Computed properties of Ca2LuPt7P3 (I-4m2)

This crystal was built from Ca2ScPt7P3 (I-4m2) by replacing Sc by Lu.

Method
r2SCAN: meta-GGA DFT (our DFT code), gave the structure
HSE06: hybrid DFT (our DFT code), relaxed for itself
SevenNet-l3i5: machine-learned potential, relaxed for itself
HSEsol: hybrid DFT (our DFT code), relaxed for itself

Computing times, on virtual CPUs of a shared AMD EPYC server
Method | k-points | One run
r2SCAN (our DFT code) | 7×7×7 | 2.2 min on 1 CPU
r2SCAN (VASP) | 7×7×7 | not given
r2SCAN+SOC (our DFT code) | 7×7×7 | 2.2 min on 4 CPUs
HSE06 (our DFT code) | 7×7×7 | 77 s on 16 CPUs
HSEsol (our DFT code) | 7×7×7 | 74 s on 16 CPUs
SevenNet-l3i5 | n/a | under 1 s on 1 CPU
One run is the wall time to compute the 13-atom cell from scratch, at fixed geometry with those k-points, plus any analysis of its bands, orbitals and charges, which differs between methods.

The formation energy's elemental references include orthorhombic P. HSE06 tends to make a metal's bands too wide and its moments too large, so a GGA is often nearer to measurement. HSEsol tends to make a metal's bands too wide and its moments too large, so a GGA is often nearer to measurement. HSEsol is HSE06's screened hybrid on PBEsol in place of PBE. The density of states is a broadened average over interpolated bands, and can be 20% or more from the value at the Fermi level itself.

Structure
data_Ca2LuPt7P3
_symmetry_space_group_name_H-M 'I-4m2'
_symmetry_Int_Tables_number 119
_cell_length_a 4.065
_cell_length_b 4.065
_cell_length_c 27.28
_cell_angle_alpha 90
_cell_angle_beta 90
_cell_angle_gamma 90
loop_
_atom_site_label
_atom_site_fract_x
_atom_site_fract_y
_atom_site_fract_z
P1 0 0.5 0.25
P2 0 0 0.3757
Ca1 0 0 0.1683
Lu1 0 0 0
Pt1 0 0 0.5
Pt2 0 0 0.2919
Pt3 0 0.5 0.0755
Pt4 0.5 0 0.0768

Properties
Property | Method and value
Formation energy (eV/atom) | r2SCAN gives −1.161, HSE06 gives −1.198, SevenNet-l3i5 gives −1.082
Volume per atom (Å³) | r2SCAN gives 17.34, HSE06 gives 17.29, SevenNet-l3i5 gives 17.71, HSEsol gives 16.87
Bulk modulus (GPa) | SevenNet-l3i5 gives 144
Density of states within 0.4 eV of E_F (states/eV per atom) | r2SCAN gives 0.29, HSE06 gives 0.24, HSEsol gives 0.24

It has no band gap in r2SCAN. It has none in HSE06 or HSEsol either.

Stability
At 0 K, SevenNet-l3i5 finds a vibration that is very soft or unstable.